Relaxed structures: BiRuFe2O6

In BiRuFe2O6, every Bi atom was replaced by Sc or La. Each began in the structure of BiRuFe2O6, and the atoms and the lattice relaxed within its symmetry.

ScRuFe2O6 (R3), spin-polarized, relaxed in PBEsol (GPAW):
{"group": "R3", "cell": {"a": 5.048, "c": 14.134}, "sites": [["Fe", "3a", 0, 0, 0.2774], ["Fe", "3a", 0, 0, 0.7859], ["O", "9b", 0.0089, 0.3045, 0.3866], ["O", "9b", 0.0167, 0.6668, 0.5519], ["Ru", "3a", 0, 0, 0.4793], ["Sc", "3a", 0, 0, 0.9878]]}

LaRuFe2O6 (R3), spin-polarized, relaxed in PBEsol (GPAW) (doubtful):
{"group": "R3", "cell": {"a": 5.283, "c": 13.987}, "sites": [["Fe", "3a", 0, 0, 0.2056], ["Fe", "3a", 0, 0, 0.7281], ["La", "3a", 0, 0, 0.9794], ["O", "9b", 0.0004, 0.6459, 0.4569], ["O", "9b", 0.1096, 0.355, 0.2831], ["Ru", "3a", 0, 0, 0.5209]]}
